Relaxed structures from a DFT study of Sc on Zr's site in ZrO2 (P42/nmc)

They can include metastable forms and reference structures, such as a clean host or a free molecule. Learned potentials proposed many of the starting structures, and made any amorphous part.

A periodic cell (O40ScZr19, charge -1), relaxed in r2SCAN:
60
Lattice="3.6008 7.2017 -5.2272 3.6008 7.2017 5.2272 7.2017 -3.6008 -5.2272" pbc="T T T"
O 9.902 2.686 -8.122
O 8.119 4.502 -7.565
Zr 6.327 4.504 -6.527
Zr 9.947 4.507 -6.545
O 6.316 2.699 -5.518
O 9.89 2.699 -5.518
O 6.31 6.31 -5.497
O 9.895 6.313 -5.525
O 13.503 9.885 -5.508
O 8.103 8.108 -4.967
O 8.112 0.893 -4.941
O 4.517 4.5 -4.943
O 8.091 4.505 -4.94
O 11.691 8.098 -4.95
Zr 8.112 -0.914 -3.916
Zr 4.49 2.692 -3.932
Zr 8.103 2.699 -3.919
Zr 4.508 6.307 -3.907
Zr 8.097 6.311 -3.913
Zr 11.711 6.29 -3.937
Zr 8.097 9.893 -3.907
Zr 11.704 9.898 -3.925
O 6.308 -0.884 -2.903
O 2.693 2.7 -2.877
O 6.296 2.693 -2.902
O 9.913 2.713 -2.905
O 6.303 6.228 -2.893
O 9.904 6.281 -2.903
O 9.904 9.915 -2.893
O 6.303 9.969 -2.891
O 4.51 8.099 -2.373
O 8.096 8.099 -2.371
O 4.496 0.907 -2.347
O 8.105 0.922 -2.326
O 4.486 4.49 -2.322
O 8.105 4.484 -2.327
O 11.688 8.103 -2.338
O 8.12 11.713 -2.322
Zr 2.705 0.9 -1.31
Zr 6.302 0.92 -1.317
Zr 2.678 4.497 -1.303
Zr 6.295 4.541 -1.303
Zr 9.91 4.478 -1.319
Sc 6.302 8.099 -1.306
Zr 9.86 8.092 -1.316
Zr 6.314 11.658 -1.3
O 2.696 2.691 -0.27
O 6.309 2.711 -0.277
O 9.913 6.284 -0.296
O 6.306 6.304 -0.244
O 6.307 9.894 -0.244
O 0.899 0.892 0.257
O 4.49 4.499 0.285
O 8.118 4.498 0.277
O 4.44 8.1 0.273
O 8.171 8.099 0.277
Zr 4.517 6.305 1.296
Zr 8.1 6.304 1.29
O 6.312 6.3 2.351
O 4.515 8.097 2.878

A periodic cell (O40ScZr19, charge +1), relaxed in r2SCAN:
60
Lattice="3.6008 7.2017 -5.2272 3.6008 7.2017 5.2272 7.2017 -3.6008 -5.2272" pbc="T T T"
O 9.984 2.918 -8.107
O 7.98 4.5 -7.672
Zr 6.207 4.485 -6.576
Zr 9.632 4.539 -6.497
O 6.326 2.699 -5.551
O 9.874 2.708 -5.469
O 6.262 6.276 -5.511
O 9.836 6.359 -5.485
O 13.55 9.85 -5.521
O 8.098 0.951 -5.042
O 4.522 4.432 -5.04
O 8.074 4.527 -5.014
O 8.037 8.126 -5.035
O 11.706 8.129 -5.021
Zr 8.088 -0.805 -4.023
Zr 4.5 2.648 -3.96
Zr 4.519 6.193 -4.016
Zr 8.092 2.724 -3.947
Zr 8.108 6.362 -3.91
Zr 11.766 6.419 -3.887
Zr 8.049 9.856 -3.92
Zr 11.741 9.954 -3.949
O 6.371 -1.134 -2.903
O 6.292 2.699 -2.92
O 9.866 2.726 -2.88
O 9.949 6.321 -2.907
O 6.246 6.439 -2.869
O 6.225 9.776 -2.861
O 9.901 9.904 -2.949
O 2.746 2.671 -2.846
O 8.211 8.102 -2.463
O 4.529 0.808 -2.408
O 8.069 0.871 -2.421
O 4.504 4.544 -2.413
O 8.082 4.576 -2.401
O 11.797 8.155 -2.436
O 8.019 11.663 -2.419
Zr 9.97 8.107 -1.371
Zr 2.709 0.891 -1.32
Zr 6.297 0.94 -1.318
Zr 2.758 4.535 -1.295
Zr 9.894 4.482 -1.329
Zr 6.296 4.561 -1.333
Sc 6.588 8.071 -1.27
Zr 6.227 11.607 -1.308
O 4.524 8.095 -1.132
O 2.66 2.73 -0.281
O 6.319 2.73 -0.312
O 9.981 6.31 -0.319
O 6.358 6.264 -0.195
O 6.305 9.889 -0.194
O 4.474 4.479 0.217
O 8.196 4.497 0.2
O 8.184 8.076 0.201
O 0.926 0.89 0.409
O 4.46 8.104 0.357
Zr 4.474 6.187 1.343
Zr 8.081 6.272 1.286
O 6.264 6.286 2.36
O 4.505 8.1 2.884

A periodic cell (O40ScZr19, atomic moments summing to 0.9 μB), relaxed in r2SCAN:
60
Lattice="3.6008 7.2017 -5.2272 3.6008 7.2017 5.2272 7.2017 -3.6008 -5.2272" pbc="T T T"
O 9.917 2.76 -8.119
O 8.066 4.509 -7.608
Zr 6.281 4.499 -6.553
Zr 9.8 4.527 -6.493
O 6.322 2.7 -5.538
O 9.859 2.69 -5.511
O 6.279 6.29 -5.5
O 9.847 6.356 -5.509
O 13.545 9.881 -5.515
O 8.091 0.924 -4.987
O 4.506 4.451 -4.99
O 8.097 4.522 -4.972
O 8.056 8.127 -4.998
O 11.716 8.116 -4.989
Zr 8.111 -0.822 -3.932
Zr 4.492 2.648 -3.946
Zr 8.102 2.725 -3.937
Zr 4.519 6.202 -3.93
Zr 8.111 6.343 -3.924
Zr 11.734 6.35 -3.921
Zr 8.096 9.896 -3.924
Zr 11.716 9.92 -3.94
O 6.311 -0.95 -2.896
O 2.71 2.69 -2.875
O 6.291 2.687 -2.916
O 9.895 2.713 -2.905
O 6.306 6.282 -2.878
O 9.918 6.28 -2.908
O 6.308 9.929 -2.881
O 9.91 9.924 -2.921
O 4.497 0.886 -2.375
O 8.094 0.894 -2.368
O 4.493 4.516 -2.365
O 8.095 4.492 -2.356
O 8.165 8.099 -2.419
O 11.722 8.109 -2.39
O 8.093 11.718 -2.368
O 4.522 8.113 -2.017
Zr 2.714 0.899 -1.29
Zr 6.297 0.934 -1.331
Zr 2.7 4.509 -1.312
Zr 9.881 4.472 -1.325
Zr 6.293 4.558 -1.311
Sc 6.464 8.085 -1.3
Zr 9.918 8.081 -1.328
Zr 6.293 11.639 -1.308
O 2.662 2.715 -0.278
O 6.308 2.718 -0.299
O 9.975 6.277 -0.302
O 6.295 6.306 -0.223
O 6.294 9.872 -0.232
O 4.482 4.496 0.245
O 8.134 4.505 0.238
O 8.184 8.072 0.234
O 4.362 8.109 0.324
O 0.949 0.888 0.497
Zr 4.508 6.26 1.313
Zr 8.088 6.286 1.298
O 6.3 6.304 2.35
O 4.512 8.091 2.943

A periodic cell (O96ScZr47, charge -1), relaxed in r2SCAN:
144
Lattice="0 -7.2017 10.4544 7.2017 -10.8025 0 7.2017 10.8025 0" pbc="T T T"
O 4.5 -6.298 0.274
O 8.1 -6.308 0.277
O 4.502 -2.694 0.275
O 8.103 -2.703 0.277
O 11.701 -2.703 0.277
O 0.9 0.899 0.255
O 4.501 0.901 0.256
O 8.105 0.9 0.274
O 11.7 0.9 0.274
O 4.503 4.495 0.277
O 8.103 4.504 0.274
O 8.102 8.108 0.275
Zr 8.111 -8.119 1.317
Zr 4.498 -4.493 1.308
Zr 8.106 -4.51 1.312
Zr 11.699 -4.51 1.312
Zr 0.909 -0.886 1.319
Zr 4.492 -0.885 1.317
Zr 8.102 -0.899 1.311
Zr 11.703 -0.899 1.311
Zr 4.492 2.686 1.32
Zr 8.101 2.701 1.308
Zr 11.704 2.701 1.307
Zr 8.105 6.309 1.307
O 6.303 -8.092 2.336
O 9.902 -8.039 2.336
O 2.701 -4.504 2.334
O 6.302 -4.501 2.337
O 9.903 -4.498 2.341
O 2.701 -0.964 2.334
O 6.301 -0.91 2.337
O 9.902 -0.898 2.342
O 13.504 -0.91 2.337
O 6.301 2.709 2.337
O 9.903 2.698 2.337
O 6.302 6.302 2.338
O 8.104 -9.904 2.852
O 4.499 -6.299 2.885
O 8.099 -6.292 2.896
O 0.895 -2.711 2.895
O 4.505 -2.712 2.895
O 8.105 -2.704 2.889
O 11.7 -2.704 2.889
O 4.498 0.9 2.853
O 8.094 0.899 2.889
O 11.71 0.9 2.889
O 4.507 4.511 2.896
O 8.105 4.503 2.886
Zr 6.341 -9.902 3.908
Zr 2.701 -6.286 3.922
Zr 6.3 -6.3 3.918
Zr 9.905 -6.348 3.932
Zr 2.699 -2.653 3.929
Zr 6.303 -2.703 3.92
Zr 9.903 -2.716 3.927
Zr 13.501 -2.701 3.92
Sc 2.7 0.901 3.919
Zr 6.262 0.898 3.909
Zr 9.902 0.899 3.918
Zr 6.305 4.502 3.919
O 6.284 -11.706 4.944
O 6.284 -8.097 4.944
O 6.32 -0.906 4.944
O 9.903 -0.907 4.95
O 6.32 2.704 4.944
O 9.903 2.707 4.946
O 9.904 -8.109 4.989
O 2.701 -4.484 4.952
O 6.303 -4.502 4.956
O 9.903 -4.519 4.957
O 13.504 -4.501 4.956
O 2.702 -0.893 4.988
O 4.49 -9.902 5.506
O 8.036 -9.903 5.504
O 4.492 -6.295 5.497
O 8.092 -6.308 5.503
O 11.715 -6.307 5.503
O 0.89 -2.695 5.503
O 4.511 -2.695 5.502
O 8.11 -2.707 5.504
O 11.696 -2.708 5.504
O 4.57 0.9 5.505
O 8.114 0.899 5.505
O 8.11 4.508 5.498
Zr 8.116 -11.691 6.524
Zr 4.506 -8.103 6.526
Zr 8.114 -8.115 6.522
Zr 11.688 -8.114 6.523
Zr 0.901 -4.496 6.53
Zr 4.501 -4.496 6.53
Zr 8.104 -4.508 6.533
Zr 11.701 -4.507 6.534
Zr 4.49 -0.889 6.522
Zr 8.099 -0.898 6.53
Zr 11.707 -0.898 6.53
Zr 8.098 2.698 6.526
O 6.305 -11.703 7.563
O 9.904 -11.701 7.584
O 2.701 -8.102 7.563
O 6.305 -8.102 7.562
O 9.901 -8.105 7.585
O 2.701 -4.502 7.567
O 6.301 -4.501 7.565
O 9.903 -4.499 7.57
O 13.504 -4.501 7.566
O 6.299 -0.901 7.563
O 9.903 -0.901 7.565
O 6.299 2.7 7.562
O 8.106 -13.509 8.117
O 4.501 -9.902 8.116
O 8.106 -9.903 8.117
O 0.9 -6.301 8.105
O 4.503 -6.301 8.105
O 8.105 -6.297 8.115
O 11.7 -6.298 8.115
O 4.498 -2.706 8.117
O 8.101 -2.702 8.116
O 11.704 -2.701 8.117
O 4.497 0.9 8.117
O 8.102 0.901 8.116
Zr 6.305 -13.503 9.148
Zr 2.701 -9.898 9.149
Zr 6.302 -9.901 9.145
Zr 2.701 -6.302 9.139
Zr 6.302 -6.303 9.143
Zr 13.503 -6.304 9.142
Zr 6.299 -2.7 9.149
Zr 9.903 -2.698 9.147
Zr 6.302 0.902 9.145
Zr 9.903 -9.905 9.156
Zr 9.903 -6.304 9.151
Zr 2.701 -2.703 9.155
O 6.295 -15.307 10.177
O 6.303 -11.701 10.178
O 9.902 -11.707 10.189
O 2.701 -8.096 10.178
O 6.31 -8.101 10.178
O 9.903 -8.103 10.189
O 13.496 -8.102 10.178
O 2.701 -4.508 10.181
O 6.309 -4.504 10.178
O 9.903 -4.499 10.18
O 6.301 -0.899 10.179
O 9.903 -0.896 10.178

A periodic cell (O96ScZr47, charge +1), relaxed in r2SCAN:
144
Lattice="0 -7.2017 10.4544 7.2017 -10.8025 0 7.2017 10.8025 0" pbc="T T T"
O 8.105 -6.228 0.23
O 8.113 -2.679 0.219
O 4.449 0.901 0.245
O 8.117 0.908 0.246
O 8.111 4.486 0.249
O 8.105 8.022 0.23
O 4.551 -6.305 0.263
O 4.481 -2.68 0.259
O 11.733 -2.691 0.26
O 11.759 0.901 0.259
O 4.467 4.485 0.268
O 0.914 0.898 0.494
Zr 8.11 -7.99 1.254
Zr 4.503 -4.485 1.267
Zr 11.704 -4.503 1.276
Zr 8.109 -4.437 1.317
Zr 0.909 -1.016 1.252
Zr 4.471 -0.885 1.329
Zr 8.105 -0.895 1.291
Zr 11.725 -0.898 1.318
Zr 4.468 2.682 1.336
Zr 8.102 2.701 1.3
Zr 11.726 2.702 1.318
Zr 8.108 6.248 1.327
O 2.725 -4.546 2.328
O 6.284 -4.469 2.332
O 9.925 -4.451 2.331
O 6.313 -0.966 2.32
O 9.89 -0.95 2.326
O 6.313 2.769 2.327
O 9.891 2.753 2.325
O 6.286 6.272 2.338
O 6.378 -8.307 2.373
O 9.838 -8.233 2.388
O 2.636 -0.767 2.383
O 13.578 -0.695 2.373
O 8.098 -6.304 2.845
O 4.629 0.902 2.807
O 8.093 0.899 2.84
O 11.573 0.903 2.832
O 4.557 -6.381 2.874
O 0.895 -2.697 2.85
O 8.105 -2.732 2.867
O 4.45 -2.643 2.875
O 11.762 -2.624 2.871
O 4.452 4.445 2.883
O 8.105 4.536 2.904
Zr 2.728 -6.287 3.911
Zr 6.318 -6.296 3.939
Zr 6.286 -2.694 3.887
Zr 9.922 -2.716 3.898
Zr 13.518 -2.711 3.947
Zr 2.686 -2.643 3.949
Zr 6.332 0.903 3.927
Zr 9.827 0.902 3.938
Zr 6.281 4.492 3.903
Zr 6.029 -9.901 3.986
Zr 9.884 -6.365 3.951
Sc 2.984 0.9 3.971
O 8.117 -9.901 4.068
O 2.703 -4.466 4.946
O 6.311 -4.501 4.942
O 9.9 -4.534 4.938
O 6.341 -0.9 4.938
O 9.913 -0.903 4.941
O 9.912 2.705 4.948
O 6.241 -11.733 4.996
O 6.233 -8.072 4.995
O 13.505 -4.503 4.955
O 6.332 2.702 4.951
O 9.922 -8.097 5.056
O 2.721 -0.91 5.052
O 4.486 -9.902 5.485
O 8.034 -9.902 5.538
O 4.468 -6.27 5.491
O 8.086 -6.288 5.477
O 11.739 -6.307 5.494
O 0.885 -2.722 5.482
O 4.543 -2.697 5.485
O 8.123 -2.699 5.47
O 11.671 -2.73 5.488
O 4.566 0.899 5.47
O 8.126 0.905 5.482
O 8.125 4.501 5.531
Zr 4.502 -8.062 6.539
Zr 11.708 -8.098 6.535
Zr 4.496 -4.484 6.527
Zr 8.11 -4.463 6.515
Zr 11.714 -4.519 6.531
Zr 4.492 -0.907 6.529
Zr 8.105 -0.905 6.52
Zr 11.711 -0.938 6.534
Zr 8.131 -11.815 6.588
Zr 8.14 -7.992 6.591
Zr 0.908 -4.529 6.552
Zr 8.105 2.697 6.55
O 6.31 -11.719 7.582
O 9.915 -11.719 7.617
O 2.7 -8.096 7.579
O 6.307 -8.081 7.58
O 9.924 -8.077 7.621
O 2.707 -4.496 7.58
O 6.308 -4.517 7.558
O 9.906 -4.509 7.563
O 13.51 -4.486 7.575
O 6.311 -0.897 7.556
O 9.9 -0.901 7.56
O 6.309 2.703 7.577
O 8.115 -9.891 8.033
O 8.115 -13.481 8.091
O 4.513 -9.902 8.089
O 4.495 -6.311 8.101
O 8.115 -6.321 8.095
O 11.723 -6.293 8.111
O 4.511 -2.702 8.098
O 8.104 -2.716 8.09
O 11.704 -2.686 8.096
O 4.497 0.896 8.088
O 8.108 0.898 8.089
O 0.903 -6.287 8.196
Zr 6.296 -13.474 9.145
Zr 2.714 -9.925 9.124
Zr 6.309 -9.878 9.121
Zr 9.906 -9.884 9.141
Zr 6.298 -6.301 9.14
Zr 6.303 -2.72 9.139
Zr 9.908 -2.713 9.135
Zr 6.304 0.874 9.126
Zr 2.723 -6.306 9.182
Zr 9.925 -6.298 9.157
Zr 13.491 -6.302 9.19
Zr 2.723 -2.678 9.157
O 6.353 -15.279 10.193
O 6.29 -11.667 10.173
O 9.927 -11.677 10.189
O 2.654 -8.128 10.191
O 6.288 -8.087 10.179
O 9.941 -8.09 10.199
O 13.552 -8.13 10.191
O 2.656 -4.483 10.198
O 6.281 -4.511 10.181
O 9.952 -4.501 10.185
O 6.277 -0.929 10.169
O 9.938 -0.923 10.167

A periodic cell (O96ScZr47, atomic moments summing to 0.9 μB), relaxed in r2SCAN:
144
Lattice="0 -7.2017 10.4544 7.2017 -10.8025 0 7.2017 10.8025 0" pbc="T T T"
O 4.517 -6.306 0.277
O 8.106 -6.271 0.263
O 4.496 -2.692 0.274
O 8.109 -2.695 0.256
O 11.715 -2.698 0.274
O 4.485 0.899 0.254
O 8.109 0.9 0.265
O 11.723 0.899 0.275
O 4.496 4.491 0.279
O 8.107 4.493 0.276
O 8.105 8.065 0.268
O 0.917 0.897 0.516
Zr 8.115 -8.02 1.336
Zr 4.499 -4.493 1.305
Zr 8.109 -4.473 1.317
Zr 11.703 -4.508 1.31
Zr 0.914 -0.989 1.336
Zr 4.499 -0.889 1.324
Zr 8.107 -0.9 1.305
Zr 11.706 -0.903 1.321
Zr 4.499 2.688 1.327
Zr 8.104 2.696 1.311
Zr 11.704 2.701 1.32
Zr 8.107 6.272 1.325
O 2.705 -4.509 2.343
O 6.302 -4.499 2.338
O 9.907 -4.496 2.342
O 6.313 -0.933 2.336
O 9.897 -0.918 2.343
O 6.311 2.729 2.343
O 9.897 2.715 2.344
O 6.303 6.299 2.346
O 6.306 -8.151 2.358
O 9.912 -8.081 2.362
O 2.708 -0.919 2.362
O 13.51 -0.85 2.36
O 4.559 0.897 2.837
O 4.508 -6.312 2.888
O 8.097 -6.309 2.883
O 0.896 -2.694 2.89
O 4.5 -2.705 2.893
O 8.108 -2.719 2.882
O 11.712 -2.693 2.885
O 8.098 0.897 2.874
O 11.654 0.899 2.878
O 4.502 4.504 2.899
O 8.107 4.515 2.91
O 8.118 -9.899 3.207
Zr 9.906 -6.357 3.941
Zr 2.71 -6.285 3.939
Zr 6.297 -6.295 3.926
Zr 2.707 -2.652 3.941
Zr 6.304 -2.701 3.914
Zr 9.908 -2.721 3.928
Zr 13.498 -2.711 3.933
Zr 6.3 0.898 3.922
Zr 9.872 0.901 3.933
Zr 6.299 4.495 3.928
Zr 6.199 -9.901 3.972
Sc 2.85 0.894 3.955
O 6.327 -0.907 4.95
O 6.249 -11.73 4.97
O 6.246 -8.072 4.97
O 9.902 -8.113 5.017
O 2.694 -4.477 4.96
O 6.303 -4.501 4.957
O 9.903 -4.527 4.955
O 13.5 -4.506 4.965
O 2.695 -0.898 5.019
O 9.907 -0.905 4.954
O 6.324 2.699 4.957
O 9.904 2.703 4.96
O 4.501 -9.901 5.505
O 7.993 -9.902 5.536
O 4.474 -6.281 5.504
O 8.093 -6.299 5.492
O 11.714 -6.316 5.507
O 0.881 -2.708 5.5
O 4.514 -2.694 5.5
O 8.116 -2.705 5.498
O 11.681 -2.722 5.505
O 4.558 0.894 5.489
O 8.116 0.899 5.506
O 8.113 4.502 5.55
Zr 8.123 -11.736 6.544
Zr 4.504 -8.085 6.54
Zr 8.127 -8.069 6.541
Zr 11.698 -8.118 6.533
Zr 4.496 -4.489 6.537
Zr 8.106 -4.495 6.532
Zr 11.705 -4.516 6.537
Zr 4.491 -0.898 6.533
Zr 8.102 -0.904 6.536
Zr 11.707 -0.917 6.536
Zr 0.903 -4.498 6.554
Zr 8.102 2.688 6.555
O 6.304 -11.704 7.573
O 9.907 -11.708 7.598
O 2.701 -8.098 7.583
O 6.306 -8.099 7.571
O 9.909 -8.097 7.598
O 2.702 -4.502 7.584
O 6.302 -4.506 7.568
O 9.903 -4.505 7.574
O 13.505 -4.501 7.58
O 6.302 -0.902 7.568
O 9.901 -0.904 7.573
O 6.301 2.701 7.578
O 8.107 -13.495 8.11
O 4.501 -9.901 8.111
O 8.11 -9.902 8.099
O 4.502 -6.306 8.111
O 8.108 -6.309 8.105
O 11.708 -6.299 8.121
O 4.502 -2.705 8.116
O 8.102 -2.709 8.115
O 11.705 -2.699 8.114
O 4.498 0.898 8.108
O 8.104 0.897 8.116
O 0.9 -6.299 8.22
Zr 2.706 -9.909 9.149
Zr 6.299 -9.899 9.14
Zr 6.305 -6.306 9.145
Zr 9.905 -2.704 9.148
Zr 6.301 0.892 9.147
Zr 6.3 -13.497 9.153
Zr 9.907 -9.9 9.156
Zr 2.729 -6.305 9.18
Zr 9.905 -6.303 9.156
Zr 13.478 -6.304 9.182
Zr 2.709 -2.697 9.16
Zr 6.3 -2.708 9.152
O 6.332 -15.297 10.195
O 6.298 -11.693 10.181
O 9.916 -11.697 10.193
O 2.677 -8.112 10.198
O 6.301 -8.1 10.18
O 9.915 -8.1 10.195
O 13.533 -8.114 10.196
O 2.677 -4.497 10.199
O 6.303 -4.51 10.183
O 9.916 -4.503 10.188
O 6.295 -0.911 10.183
O 9.917 -0.909 10.184

A periodic cell (O40ScZr19, charge +1), relaxed in r2SCAN:
60
Lattice="3.6008 7.2017 -5.2272 3.6008 7.2017 5.2272 7.2017 -3.6008 -5.2272" pbc="T T T"
O 9.903 2.723 -8.125
O 8.092 4.49 -7.601
Zr 9.931 4.528 -6.552
Zr 6.273 4.553 -6.493
O 6.035 2.65 -5.495
O 9.851 2.732 -5.502
O 9.864 6.292 -5.467
O 6.247 6.395 -5.46
O 13.503 9.919 -5.531
O 8.032 0.945 -5.006
O 7.955 4.509 -4.972
O 4.504 4.657 -5.019
O 11.733 8.031 -5.017
O 8.081 8.132 -4.986
Zr 8.098 -0.795 -3.866
Zr 8.106 2.737 -3.907
Zr 4.504 3.014 -3.86
Zr 11.754 6.229 -3.922
Zr 8.078 6.346 -3.885
Zr 4.49 6.461 -3.937
Zr 11.723 9.809 -3.944
Zr 8.109 9.92 -3.9
O 4.488 0.919 -3.746
O 9.904 2.736 -2.903
O 6.263 6.296 -2.868
O 9.938 6.342 -2.891
O 9.929 9.877 -2.892
O 6.281 9.954 -2.855
O 6.295 -0.884 -2.836
O 2.693 2.724 -2.795
O 6.323 2.777 -2.842
O 8.125 0.925 -2.368
O 4.489 4.54 -2.354
O 8.111 4.579 -2.381
O 4.468 8.132 -2.432
O 11.743 8.132 -2.403
O 8.107 11.672 -2.371
O 4.495 0.926 -2.26
O 8.092 8.105 -2.297
Sc 6.224 8.103 -1.388
Zr 9.958 8.131 -1.41
Zr 2.695 4.543 -1.288
Zr 9.858 4.548 -1.313
Zr 6.329 4.559 -1.289
Zr 6.357 11.651 -1.296
Zr 6.41 0.9 -1.243
Zr 2.58 0.99 -1.237
O 6.301 2.69 -0.253
O 9.627 6.408 -0.268
O 2.698 2.774 -0.2
O 6.49 6.374 -0.205
O 6.473 9.854 -0.192
O 0.824 1.044 0.197
O 8.094 4.381 0.189
O 4.558 4.553 0.249
O 4.481 8.088 0.209
Zr 4.524 6.324 1.319
Zr 8.072 6.024 1.354
O 6.275 6.269 2.428
O 4.483 8.129 2.84

A periodic cell (O40ScZr19, charge +1), relaxed in HSE06:
60
Lattice="3.6008 7.2017 -5.2272 3.6008 7.2017 5.2272 7.2017 -3.6008 -5.2272" pbc="T T T"
O 9.981 2.919 -8.12
O 7.978 4.502 -7.655
Zr 6.2 4.485 -6.577
Zr 9.634 4.54 -6.497
O 6.325 2.698 -5.568
O 9.861 2.703 -5.483
O 6.261 6.276 -5.522
O 9.819 6.364 -5.501
O 13.552 9.848 -5.534
O 8.093 0.946 -5.03
O 4.535 4.435 -5.027
O 8.086 4.528 -5.002
O 8.033 8.132 -5.021
O 11.71 8.126 -5.006
Zr 8.088 -0.813 -4.02
Zr 4.501 2.647 -3.966
Zr 8.093 2.722 -3.957
Zr 4.524 6.195 -4.011
Zr 8.116 6.366 -3.911
Zr 11.775 6.419 -3.882
Zr 8.048 9.855 -3.915
Zr 11.743 9.957 -3.946
O 9.902 9.91 -2.963
O 6.367 -1.134 -2.911
O 2.749 2.671 -2.851
O 6.293 2.694 -2.937
O 9.864 2.734 -2.894
O 9.955 6.322 -2.921
O 6.249 6.44 -2.88
O 6.228 9.775 -2.868
O 8.217 8.098 -2.451
O 4.524 0.806 -2.398
O 8.071 0.869 -2.408
O 4.506 4.547 -2.4
O 8.085 4.582 -2.387
O 11.797 8.145 -2.426
O 8.016 11.674 -2.409
Zr 9.973 8.102 -1.371
Zr 2.706 0.89 -1.311
Zr 6.296 0.94 -1.32
Zr 2.761 4.53 -1.292
Zr 9.892 4.481 -1.327
Zr 6.3 4.562 -1.329
Sc 6.59 8.07 -1.27
Zr 6.224 11.61 -1.301
O 4.521 8.1 -1.119
O 2.657 2.73 -0.285
O 6.317 2.731 -0.33
O 9.989 6.307 -0.331
O 6.361 6.259 -0.202
O 6.315 9.894 -0.195
O 4.465 4.483 0.232
O 8.196 4.494 0.214
O 8.177 8.071 0.212
O 4.443 8.107 0.31
O 0.932 0.887 0.423
Zr 4.472 6.192 1.345
Zr 8.075 6.269 1.29
O 6.259 6.284 2.349
O 4.506 8.099 2.894

A periodic cell (O40ScZr19, net moment 1 μB), relaxed in HSE06:
60
Lattice="3.6008 7.2017 -5.2272 3.6008 7.2017 5.2272 7.2017 -3.6008 -5.2272" pbc="T T T"
O 9.921 2.771 -8.133
O 8.054 4.511 -7.595
Zr 6.265 4.496 -6.56
Zr 9.773 4.531 -6.477
O 6.322 2.701 -5.557
O 9.838 2.691 -5.518
O 6.273 6.289 -5.513
O 9.83 6.365 -5.513
O 13.548 9.872 -5.531
O 8.083 0.926 -4.987
O 4.517 4.45 -4.989
O 8.112 4.528 -4.966
O 8.045 8.135 -4.985
O 11.715 8.106 -4.984
O 4.553 8.09 -4.686
Zr 4.49 2.648 -3.951
Zr 8.107 -0.814 -3.94
Zr 8.102 2.726 -3.942
Zr 4.521 6.196 -3.938
Zr 11.734 6.334 -3.931
Zr 8.111 6.354 -3.916
Zr 8.089 9.905 -3.924
Zr 11.723 9.912 -3.94
O 6.313 -0.968 -2.906
O 2.71 2.683 -2.888
O 6.291 2.68 -2.936
O 9.892 2.724 -2.92
O 6.305 6.292 -2.888
O 9.923 6.278 -2.919
O 6.302 9.923 -2.895
O 9.909 9.928 -2.942
O 4.5 0.88 -2.366
O 8.095 0.893 -2.369
O 4.493 4.517 -2.366
O 8.174 8.097 -2.406
O 11.726 8.115 -2.383
O 8.086 11.712 -2.364
O 8.091 4.497 -2.35
O 4.529 8.11 -1.908
Zr 2.72 0.9 -1.287
Zr 6.298 0.935 -1.336
Zr 2.703 4.517 -1.318
Zr 9.873 4.471 -1.324
Zr 6.292 4.56 -1.313
Sc 6.493 8.08 -1.272
Zr 9.929 8.083 -1.333
Zr 6.29 11.63 -1.31
O 2.656 2.724 -0.294
O 6.302 2.719 -0.317
O 9.976 6.277 -0.316
O 6.32 6.289 -0.227
O 6.316 9.879 -0.237
O 8.175 8.068 0.243
O 4.476 4.509 0.251
O 8.145 4.493 0.25
O 4.376 8.109 0.311
Zr 4.506 6.279 1.307
Zr 8.09 6.276 1.301
O 6.295 6.308 2.337
O 4.511 8.086 2.971

A periodic cell (O40ScZr19, charge -1), relaxed in HSE06:
60
Lattice="3.6008 7.2017 -5.2272 3.6008 7.2017 5.2272 7.2017 -3.6008 -5.2272" pbc="T T T"
O 9.902 2.687 -8.137
O 8.119 4.502 -7.55
Zr 6.327 4.503 -6.526
Zr 9.946 4.507 -6.544
O 6.316 2.699 -5.533
O 9.89 2.699 -5.533
O 6.31 6.31 -5.512
O 9.895 6.313 -5.538
O 13.502 9.885 -5.523
O 8.104 8.108 -4.951
O 8.112 0.893 -4.926
O 4.517 4.5 -4.93
O 8.091 4.505 -4.925
O 11.691 8.098 -4.935
Zr 8.112 -0.913 -3.916
Zr 4.491 2.693 -3.932
Zr 8.104 2.698 -3.92
Zr 4.509 6.307 -3.908
Zr 8.098 6.312 -3.914
Zr 11.71 6.29 -3.938
Zr 8.096 9.893 -3.908
Zr 11.703 9.898 -3.925
O 6.308 -0.884 -2.916
O 2.693 2.701 -2.892
O 6.296 2.694 -2.917
O 9.912 2.714 -2.92
O 6.304 6.228 -2.907
O 9.904 6.281 -2.916
O 9.904 9.916 -2.908
O 6.303 9.97 -2.906
O 4.509 8.098 -2.358
O 8.096 8.098 -2.356
O 4.496 0.907 -2.332
O 8.105 0.921 -2.311
O 4.485 4.49 -2.309
O 8.104 4.483 -2.312
O 11.689 8.103 -2.323
O 8.12 11.713 -2.309
Zr 2.706 0.9 -1.309
Zr 6.301 0.919 -1.316
Zr 2.678 4.497 -1.301
Zr 6.293 4.539 -1.303
Zr 9.909 4.478 -1.319
Sc 6.301 8.099 -1.305
Zr 9.861 8.091 -1.315
Zr 6.314 11.658 -1.3
O 2.696 2.691 -0.286
O 6.309 2.711 -0.293
O 6.306 6.304 -0.259
O 9.914 6.284 -0.309
O 6.307 9.894 -0.259
O 0.9 0.891 0.272
O 4.49 4.499 0.299
O 8.118 4.498 0.292
O 4.441 8.099 0.288
O 8.171 8.099 0.292
Zr 4.517 6.304 1.295
Zr 8.101 6.306 1.29
O 6.312 6.301 2.336
O 4.516 8.096 2.893
